Relaxed structures: TaCo2Al

In TaCo2Al, every Co atom was replaced by Cu or Rh. Each began in the structure of TaCo2Al, and the atoms and the lattice relaxed within its symmetry.

TaCo2Al (P4/mmm), relaxed in LDA (GPAW):
{"group": "P4/mmm", "cell": {"a": 2.752, "c": 6.423}, "sites": [["Al", "1d", 0.5, 0.5, 0.5], ["Co", "2g", 0, 0, 0.2729], ["Ta", "1c", 0.5, 0.5, 0]]}

TaCu2Al (P4/mmm), relaxed in PBEsol (VASP):
{"group": "P4/mmm", "cell": {"a": 2.855, "c": 6.692}, "sites": [["Al", "1d", 0.5, 0.5, 0.5], ["Cu", "2g", 0, 0, 0.2751], ["Ta", "1c", 0.5, 0.5, 0]]}

TaCu2Al (P4/mmm), relaxed in LDA (GPAW):
{"group": "P4/mmm", "cell": {"a": 2.823, "c": 6.638}, "sites": [["Al", "1d", 0.5, 0.5, 0.5], ["Cu", "2g", 0, 0, 0.2757], ["Ta", "1c", 0.5, 0.5, 0]]}

TaRh2Al (P4/mmm), relaxed in LDA (GPAW):
{"group": "P4/mmm", "cell": {"a": 2.854, "c": 6.877}, "sites": [["Al", "1d", 0.5, 0.5, 0.5], ["Rh", "2g", 0, 0, 0.2721], ["Ta", "1c", 0.5, 0.5, 0]]}

TaCu2Al (P4/mmm), held on the lattice of TaCo2Al, relaxed in r2SCAN (VASP):
{"group": "P4/mmm", "cell": {"a": 2.781, "c": 6.504}, "sites": [["Al", "1d", 0.5, 0.5, 0.5], ["Cu", "2g", 0, 0, 0.2799], ["Ta", "1c", 0.5, 0.5, 0]]}

TaCu2Al (P4/mmm), held on the lattice of TaCo2Al, relaxed in PBEsol (VASP):
{"group": "P4/mmm", "cell": {"a": 2.777, "c": 6.47}, "sites": [["Al", "1d", 0.5, 0.5, 0.5], ["Cu", "2g", 0, 0, 0.2786], ["Ta", "1c", 0.5, 0.5, 0]]}

TaCu2Al (P4/mmm), held on the lattice of TaCo2Al, relaxed in LDA (GPAW):
{"group": "P4/mmm", "cell": {"a": 2.752, "c": 6.423}, "sites": [["Al", "1d", 0.5, 0.5, 0.5], ["Cu", "2g", 0, 0, 0.2791], ["Ta", "1c", 0.5, 0.5, 0]]}
